Monoclinic Ta2CSeS from first principles

Ta2CSeS was derived from Ta2CS2 (R-3m) by replacing 50% of the S by Se in an ordered pattern.

We optimised the atoms and lattice with plane-wave r2SCAN+D3(BJ) in our DFT code, keeping the symmetry. For comparison we relaxed it with the hybrid HSE06+D3(BJ) (our DFT code) and rVV10 (our DFT code).

Computing times, on virtual CPUs of a shared AMD EPYC server
Method | k-points | One run
r2SCAN+D3(BJ) (our DFT code) | 10×6×4 | 92 s on 1 CPU
r2SCAN+D3(BJ) (VASP) | 10×6×4 | not given
rVV10 (our DFT code) | 10×6×4 | 58 s on 1 CPU
OFR2 (VASP) | 10×6×4 | not given
r2SCAN (our DFT code) | 10×6×4 | 78 s on 2 CPUs
HSE06+D3(BJ) (our DFT code) | 10×6×4 | 72 s on 6 CPUs
One run is the wall time to compute the 10-atom cell from scratch, at fixed geometry with those k-points, plus any analysis of its bands, orbitals and charges, which differs between methods.

The formation energy's elemental references include diamond-cubic C and the S8 molecule. HSE06+D3(BJ) (our DFT code): In tests on layered crystals, this functional made a layer's own lattice about 1% too small, and put the layers about 3% too close. HSE06+D3(BJ) tends to make a metal's bands too wide and its moments too large, so a GGA is often nearer to measurement. The density of states is a broadened average over interpolated bands, and can be 20% or more from the value at the Fermi level itself.

The crystal is monoclinic, P2/m (No. 10), with a = 5.710 Å, b = 3.291 Å, c = 9.004 Å, β = 101.3°. Its sites are C 1a (0, 0, 0), 1e (1/2, 1/2, 0); Se 2m (0.233, 0, 0.667); S 2n (0.264, 1/2, 0.313); Ta 2n (0.124, 1/2, 0.867), 2m (0.372, 0, 0.131).

Method | Formation energy (eV/atom) | Volume per atom (Å³) | Density of states within 0.4 eV of E_F (states/eV per atom)
r2SCAN+D3(BJ) | −1.032 | 16.59 | 0.23
HSE06+D3(BJ) | −1.046 | 15.62 | 0.19
rVV10 | −0.867 | 17.17 | 0.25

It has no band gap in r2SCAN+D3(BJ). It has none in HSE06+D3(BJ) either.